Monoclinic NbVO5 from first principles

The starting structure is that of V2O5 (C2/c), with half of the V replaced by Nb in one ordered arrangement.

The DFT code relaxed the cell in PBEsol, with the DFT code's soft PAW datasets, plane waves to 420 eV, Gaussian smearing of 0.02 eV. A copy was also relaxed with the machine-learned potential PET-OMat-S.

Computing times, on virtual CPUs of a shared Intel Xeon (Granite Rapids) server
Method | k-points | One run
PBEsol | 6×6×5 | 82 s on 2 CPUs
r2SCAN | 6×6×5 | 2.9 min on 1 CPU
HSE06 | 3×3×3 | 3.9 min on 2 CPUs
PET-OMat-S | n/a | under 1 s on 1 CPU
One run is the wall time to compute the 14-atom cell from scratch, at fixed geometry with those k-points, plus any analysis of its bands, orbitals and charges, which differs between methods.

Property | PBEsol | PET-OMat-S
Formation energy (eV/atom) | −2.496 | n/a
Bulk modulus (GPa) | 112 | 100
Shear modulus (GPa) | 60 | 55

At 0 K, PBEsol finds no imaginary vibration at the zone centre.

The crystal is monoclinic (Cc). Its primitive cell in extended XYZ format, in Å:
14
Lattice="-6.1653 -2.3875 0.0419 -6.1653 2.3875 0.0419 1.338 0 -5.325" pbc="T T T"
O -4.754 0.299 -0.147
O -6.875 0.281 -2.551
O -4.085 -0.299 -2.81
O -6.206 -0.281 -5.213
O -1.613 0.265 -3.343
O -2.282 -0.265 -0.681
O -9.231 -0.383 -1.906
O -8.562 0.383 -4.569
O -5.904 -1.838 -1.285
O -5.235 1.838 -3.948
V -6.961 1.234 -3.863
V -7.63 -1.234 -1.201
Nb -4.139 -1.244 -1.254
Nb -3.47 1.244 -3.917

Nb has 6 O at 1.82 to 2.18 Å; V has 4 O at 1.62 to 1.95 Å.